Relaxed structures: VTaO4

Biaxial strain was applied to VTaO4 in the (100) plane. Positive strain is tensile. Indices refer to the conventional cell of the ordered crystal (Cmmm). On the tetragonal axes of the simpler crystal in which V and Ta aren't told apart, (100) is of the type {110}. The atoms and the rest of the lattice relaxed, so that the only stress is the imposed one.

VTaO4 (Cmmm), -1% biaxial strain in the (100) plane, spin-polarized, relaxed in PBE (VASP):
{"group": "Cmmm", "cell": {"a": 6.64, "b": 6.674, "c": 3.006}, "sites": [["O", "4h", 0.1992, 0, 0.5], ["O", "4i", 0, 0.3022, 0], ["Ta", "2c", 0, 0.5, 0.5], ["V", "2a", 0, 0, 0]]}

VTaO4 (Cmmm), -0.5% biaxial strain in the (100) plane, spin-polarized, relaxed in PBE (VASP):
{"group": "Cmmm", "cell": {"a": 6.629, "b": 6.708, "c": 3.021}, "sites": [["O", "4h", 0.1988, 0, 0.5], ["O", "4i", 0, 0.3033, 0], ["Ta", "2c", 0, 0.5, 0.5], ["V", "2a", 0, 0, 0]]}

VTaO4 (Cmmm), +0.5% biaxial strain in the (100) plane, spin-polarized, relaxed in PBE (VASP):
{"group": "Cmmm", "cell": {"a": 6.605, "b": 6.775, "c": 3.051}, "sites": [["O", "4h", 0.198, 0, 0.5], ["O", "4i", 0, 0.3055, 0], ["Ta", "2c", 0, 0.5, 0.5], ["V", "2a", 0, 0, 0]]}

VTaO4 (Cmmm), +1% biaxial strain in the (100) plane, spin-polarized, relaxed in PBE (VASP):
{"group": "Cmmm", "cell": {"a": 6.592, "b": 6.809, "c": 3.066}, "sites": [["O", "4h", 0.1975, 0, 0.5], ["O", "4i", 0, 0.3067, 0], ["Ta", "2c", 0, 0.5, 0.5], ["V", "2a", 0, 0, 0]]}

VTaO4 (Cmmm), +1% biaxial strain in the (100) plane, other dimensions held, spin-polarized, relaxed in PBE (VASP):
{"group": "Cmmm", "cell": {"a": 6.617, "b": 6.809, "c": 3.066}, "sites": [["O", "4h", 0.1979, 0, 0.5], ["O", "4i", 0, 0.3068, 0], ["Ta", "2c", 0, 0.5, 0.5], ["V", "2a", 0, 0, 0]]}
